Relaxed structures: Li2AgIn

In Li2AgIn, every In atom was replaced by Al or Pb. Each began in the structure of Li2AgIn, and the atoms and the lattice relaxed within its symmetry.

Li2AgIn (F-43m), relaxed in rev-vdW-DF2 (CP2K):
{"group": "F-43m", "cell": {"a": 6.586}, "sites": [["Ag", "4d", 0.25, 0.25, 0.75], ["In", "4a", 0, 0, 0], ["Li", "4b", 0, 0, 0.5], ["Li", "4c", 0.25, 0.25, 0.25]]}

Li2AgPb (F-43m), relaxed in rev-vdW-DF2 (CP2K):
{"group": "F-43m", "cell": {"a": 6.798}, "sites": [["Ag", "4d", 0.25, 0.25, 0.75], ["Li", "4b", 0, 0, 0.5], ["Li", "4c", 0.25, 0.25, 0.25], ["Pb", "4a", 0, 0, 0]]}

Li2AgAl (F-43m), held on the lattice of Li2AgIn, relaxed in PBEsol (VASP):
{"group": "F-43m", "cell": {"a": 6.48}, "sites": [["Ag", "4d", 0.25, 0.25, 0.75], ["Al", "4a", 0, 0, 0], ["Li", "4b", 0, 0, 0.5], ["Li", "4c", 0.25, 0.25, 0.25]]}

Li2AgAl (F-43m), held on the lattice of Li2AgIn, relaxed in rev-vdW-DF2 (CP2K):
{"group": "F-43m", "cell": {"a": 6.585}, "sites": [["Ag", "4d", 0.25, 0.25, 0.75], ["Al", "4a", 0, 0, 0], ["Li", "4b", 0, 0, 0.5], ["Li", "4c", 0.25, 0.25, 0.25]]}
